Relaxed structures: MoW6

Hydrostatic pressure was applied to MoW6. The atoms and the lattice relaxed at each pressure.

MoW6 (C2/m), relaxed in WC (SIESTA):
{"group": "C2/m", "cell": {"a": 18.16, "b": 4.464, "c": 2.735, "beta": 95.78}, "sites": [["Mo", "2b", 0, 0.5, 0], ["W", "4i", 0.0713, 0, 0.7163], ["W", "4i", 0.1427, 0.5, 0.4288], ["W", "4i", 0.2142, 0, 0.1429]]}

MoW6 (C2/m), at 3 GPa, relaxed in r2SCAN (VASP):
{"group": "C2/m", "cell": {"a": 18.167, "b": 4.467, "c": 2.738, "beta": 95.79}, "sites": [["Mo", "2b", 0, 0.5, 0], ["W", "4i", 0.0713, 0, 0.7162], ["W", "4i", 0.1427, 0.5, 0.4288], ["W", "4i", 0.2143, 0, 0.143]]}

MoW6 (C2/m), at 3 GPa, relaxed in PBEsol (Quantum ESPRESSO):
{"group": "C2/m", "cell": {"a": 18.06, "b": 4.439, "c": 2.718, "beta": 95.78}, "sites": [["Mo", "2b", 0, 0.5, 0], ["W", "4i", 0.0712, 0, 0.7163], ["W", "4i", 0.1426, 0.5, 0.4287], ["W", "4i", 0.2142, 0, 0.143]]}

MoW6 (C2/m), at 3 GPa, relaxed in WC (SIESTA):
{"group": "C2/m", "cell": {"a": 18.105, "b": 4.451, "c": 2.727, "beta": 95.77}, "sites": [["Mo", "2b", 0, 0.5, 0], ["W", "4i", 0.0713, 0, 0.7162], ["W", "4i", 0.1426, 0.5, 0.4288], ["W", "4i", 0.2142, 0, 0.1429]]}

MoW6 (C2/m), at 6 GPa, relaxed in r2SCAN (VASP):
{"group": "C2/m", "cell": {"a": 18.113, "b": 4.453, "c": 2.73, "beta": 95.79}, "sites": [["Mo", "2b", 0, 0.5, 0], ["W", "4i", 0.0713, 0, 0.7163], ["W", "4i", 0.1426, 0.5, 0.4287], ["W", "4i", 0.2143, 0, 0.143]]}

MoW6 (C2/m), at 6 GPa, relaxed in PBEsol (Quantum ESPRESSO):
{"group": "C2/m", "cell": {"a": 18.006, "b": 4.426, "c": 2.71, "beta": 95.77}, "sites": [["Mo", "2b", 0, 0.5, 0], ["W", "4i", 0.0712, 0, 0.7163], ["W", "4i", 0.1425, 0.5, 0.4287], ["W", "4i", 0.2142, 0, 0.143]]}

MoW6 (C2/m), at 6 GPa, relaxed in WC (SIESTA):
{"group": "C2/m", "cell": {"a": 18.052, "b": 4.438, "c": 2.718, "beta": 95.77}, "sites": [["Mo", "2b", 0, 0.5, 0], ["W", "4i", 0.0713, 0, 0.7161], ["W", "4i", 0.1426, 0.5, 0.4287], ["W", "4i", 0.2142, 0, 0.1428]]}

MoW6 (C2/m), at 12 GPa, relaxed in r2SCAN (VASP):
{"group": "C2/m", "cell": {"a": 18.013, "b": 4.428, "c": 2.714, "beta": 95.8}, "sites": [["Mo", "2b", 0, 0.5, 0], ["W", "4i", 0.0713, 0, 0.7164], ["W", "4i", 0.1426, 0.5, 0.4287], ["W", "4i", 0.2142, 0, 0.143]]}

MoW6 (C2/m), at 12 GPa, relaxed in PBEsol (Quantum ESPRESSO):
{"group": "C2/m", "cell": {"a": 17.904, "b": 4.401, "c": 2.695, "beta": 95.77}, "sites": [["Mo", "2b", 0, 0.5, 0], ["W", "4i", 0.0712, 0, 0.7164], ["W", "4i", 0.1425, 0.5, 0.4286], ["W", "4i", 0.2142, 0, 0.143]]}

MoW6 (C2/m), at 12 GPa, relaxed in WC (SIESTA):
{"group": "C2/m", "cell": {"a": 17.949, "b": 4.413, "c": 2.703, "beta": 95.77}, "sites": [["Mo", "2b", 0, 0.5, 0], ["W", "4i", 0.0712, 0, 0.7164], ["W", "4i", 0.1426, 0.5, 0.4287], ["W", "4i", 0.2142, 0, 0.143]]}
